Computed properties of KInIBr2 (P1)

This crystal was derived from KInCl3 (R3) by replacing Cl by I, then replacing 66.7% of the I by Br in an ordered pattern.

How was it computed?
Our DFT code relaxed the cell in HSE06, with our DFT code's soft PAW datasets, plane waves to 420 eV, Gaussian smearing of 0.02 eV. A copy was also relaxed with r2SCAN (our DFT code).

Computing times, on virtual CPUs of a shared AMD EPYC server
Method | k-points | One run
HSE06 (our DFT code) | 4×4×4 | 1.7 min on 4 CPUs
r2SCAN (our DFT code) | 4×4×4 | 3 min on 1 CPU
r2SCAN+D3(BJ) (our DFT code) | 4×4×4 | 69 s on 1 CPU
SCAN+rVV10 (VASP) | 4×4×4 | not given
HISS+SOC (our DFT code) | 2×2×2 | 4.2 min on 2 CPUs
One run is the wall time to compute the 10-atom cell from scratch, at fixed geometry with those k-points, plus any analysis of its bands, orbitals and charges, which differs between methods. Semilocal runs correct the energies, forces and stresses of HISS+SOC (our DFT code) for a coarse k-mesh, and a single run's time leaves them out.

Spin-orbit coupling is left out of the properties listed below, though the crystal holds I. The formation energy's elemental references include the Br2 molecule and the I2 molecule.

Where are the atoms?
The crystal is triclinic (P1). Its primitive cell in JSON:
{"lattice_angstrom": [[4.3199, 2.1897, 7.0768], [-4.0066, 2.3259, 6.8423], [0.2763, -4.6591, 7.01]], "species": ["Br", "Br", "Br", "Br", "I", "I", "K", "K", "In", "In"], "fractional": [[0.1711, 0.9763, 0.5227], [0.5486, 0.1785, 0.9651], [0.0795, 0.4248, 0.6253], [0.4155, 0.6319, 0.0959], [0.9794, 0.5167, 0.1626], [0.6269, 0.0787, 0.4293], [0.0291, 0.9983, 0.9754], [0.4729, 0.5168, 0.5382], [0.7836, 0.7881, 0.7989], [0.3013, 0.2975, 0.2942]]}

What is known of its stability?
At 0 K, the machine-learned potential PET-OMAD-S+D3(BJ) finds a vibration that is very soft or unstable. Its HSE06 energy of mixing from KInI3 and KInBr3 in the R3 structure is +4 meV/atom.

What does the calculation predict?
Band gap (eV): HSE06 gives 1.85, r2SCAN gives 1.17
Formation energy (eV/atom): HSE06 gives −1.241, r2SCAN gives −1.358
Volume per atom (Å³): HSE06 gives 40.13, r2SCAN gives 39.01
Harmonic-mean hole mass (m_e): r2SCAN gives 0.69

In HSE06 the gap is indirect. The machine-learned potential PET-OMAD-S+D3(BJ) disagrees on the volume per atom, giving 35.05 Å³. PBEsol in our DFT code disagrees on the band gap, giving 0.62 eV.